Orthorhombic Ag2S3 from first principles

Ag2S3 was built from Ag2Te3 (Immm) by replacing Te by S.

We optimised the atoms and lattice with plane-wave r2SCAN in our DFT code, keeping the symmetry. We then ran the hybrid HSE06 (our DFT code) and rev-vdW-DF2 (VASP) on the result. For comparison we relaxed it with PBEsol (our DFT code).

Computing times, on virtual CPUs of a shared AMD EPYC server
Method | k-points | One run
r2SCAN (our DFT code) | 13×13×13 | 1.8 min on 1 CPU
r2SCAN (VASP) | 13×13×13 | not given
PBEsol (our DFT code) | 13×13×13 | 59 s on 1 CPU
rev-vdW-DF2 (VASP) | 13×13×13 | not given
MGGAC (VASP) | 13×13×13 | not given
r2SCAN+SOC (our DFT code) | 13×13×13 | 98 s on 2 CPUs
HSE06 (our DFT code) | 11×11×11 | 56 s on 12 CPUs
One run is the wall time to compute the 5-atom cell from scratch, at fixed geometry with those k-points, plus any analysis of its bands, orbitals and charges, which differs between methods.

A machine-learned potential finds that this structure, once disturbed, distorts and gains at least 230 meV per atom. The formation energy's elemental references include the S8 molecule. HSE06 tends to make a metal's bands too wide and its moments too large, so a GGA is often nearer to measurement. The density of states is a broadened average over interpolated bands, and can be 20% or more from the value at the Fermi level itself.

data_Ag2S3
_symmetry_space_group_name_H-M 'Immm'
_symmetry_Int_Tables_number 71
_cell_length_a 2.803
_cell_length_b 8.216
_cell_length_c 8.411
_cell_angle_alpha 90
_cell_angle_beta 90
_cell_angle_gamma 90
loop_
_atom_site_label
_atom_site_fract_x
_atom_site_fract_y
_atom_site_fract_z
Ag1 0 0.2746 0
S1 0.5 0 0
S2 0 0.5 0.2066

Formation energy (eV/atom): r2SCAN gives 0.255, PBEsol gives 0.229
Volume per atom (Å³): r2SCAN gives 19.37, PBEsol gives 18.52
Density of states at E_F (states/eV per atom): r2SCAN gives 0.38, HSE06 gives 0.22, PBEsol gives 0.42, rev-vdW-DF2 gives 0.45

It has no band gap in r2SCAN, and the states at the Fermi level are mainly S p. It has none in HSE06 either. Local-orbital LDA in the program SIESTA disagrees on the formation energy, giving 0.104 eV/atom. The machine-learned potential SevenNet-l3i5 has no result, as it relaxes the parent to another structure.

At 0 K, PBEsol finds it unstable, with imaginary vibration at the zone centre (down to 199i cm⁻¹). In r2SCAN it is unstable against its elements.